Relaxed structures: HfTaGe

Films of HfTaGe were cut with (100) or (101) faces. Each has the bulk's composition, and bare surfaces. Indices refer to the conventional cell of the ordered crystal (P4/nmm). The in-plane lattice was held at the bulk's, and all atoms relaxed.

The (100) surface of HfTaGe (P4/nmm), 9.5 Å film, relaxed in r2SCAN:
15
Lattice="3.8341 0 0 0 7.44 0 0 0 20.6186" pbc="T T F"
Ge 0 1.951 6.393
Ta 1.917 7.355 6.421
Hf 0 4.788 6.648
Ta 0 0.007 8.336
Hf 1.917 2.693 8.376
Ge 1.917 5.478 8.43
Ta 1.917 0.04 10.309
Ge 0 2.009 10.309
Hf 0 4.771 10.309
Hf 1.917 2.693 12.243
Ge 1.917 5.478 12.188
Ta 0 0.007 12.283
Hf 0 4.788 13.971
Ge 0 1.951 14.225
Ta 1.917 7.355 14.198

The (100) surface of HfTaGe (P4/nmm), 9.5 Å film, relaxed in PBEsol:
15
Lattice="3.8091 0 0 0 7.3964 0 0 0 20.6186" pbc="T T F"
Ge 0 1.935 6.41
Ta 1.905 7.308 6.453
Hf 0 4.748 6.689
Ta 0 0.01 8.352
Hf 1.905 2.684 8.385
Ge 1.905 5.446 8.45
Ta 1.905 0.049 10.309
Ge 0 2.008 10.309
Hf 0 4.743 10.309
Hf 1.905 2.684 12.233
Ge 1.905 5.446 12.169
Ta 0 0.01 12.266
Hf 0 4.748 13.929
Ge 0 1.935 14.208
Ta 1.905 7.308 14.165

The (101) surface of HfTaGe (P4/nmm), 10.2 Å film, relaxed in r2SCAN:
18
Lattice="8.3698 0 0 0 3.8341 0 0 0 22.4018" pbc="T T F"
Hf 1.535 0 6.822
Ta 6.791 0 6.958
Ge 4.129 0 7.582
Ge 0.018 1.917 7.843
Ta 5.798 1.917 8.632
Hf 2.534 1.917 9.126
Hf 8.113 0 9.856
Ta 4.85 0 10.33
Ge 2.222 0 11.154
Ge 6.62 1.917 11.247
Ta 3.992 1.917 12.072
Hf 0.729 1.917 12.546
Hf 6.309 0 13.276
Ta 3.044 0 13.77
Ge 0.454 0 14.559
Ge 4.713 1.917 14.819
Ta 2.051 1.917 15.444
Hf 7.307 1.917 15.58

The (101) surface of HfTaGe (P4/nmm), 10.2 Å film, relaxed in PBEsol:
18
Lattice="8.3196 0 0 0 3.8091 0 0 0 22.4018" pbc="T T F"
Hf 1.535 0 6.847
Ta 6.765 0 6.981
Ge 4.111 0 7.588
Ge 0.034 1.905 7.884
Ta 5.773 1.905 8.645
Hf 2.528 1.905 9.135
Hf 8.066 0 9.871
Ta 4.824 0 10.332
Ge 2.207 0 11.149
Ge 6.582 1.905 11.252
Ta 3.965 1.905 12.07
Hf 0.723 1.905 12.531
Hf 6.261 0 13.267
Ta 3.016 0 13.757
Ge 0.436 0 14.518
Ge 4.678 1.905 14.813
Ta 2.024 1.905 15.421
Hf 7.255 1.905 15.554
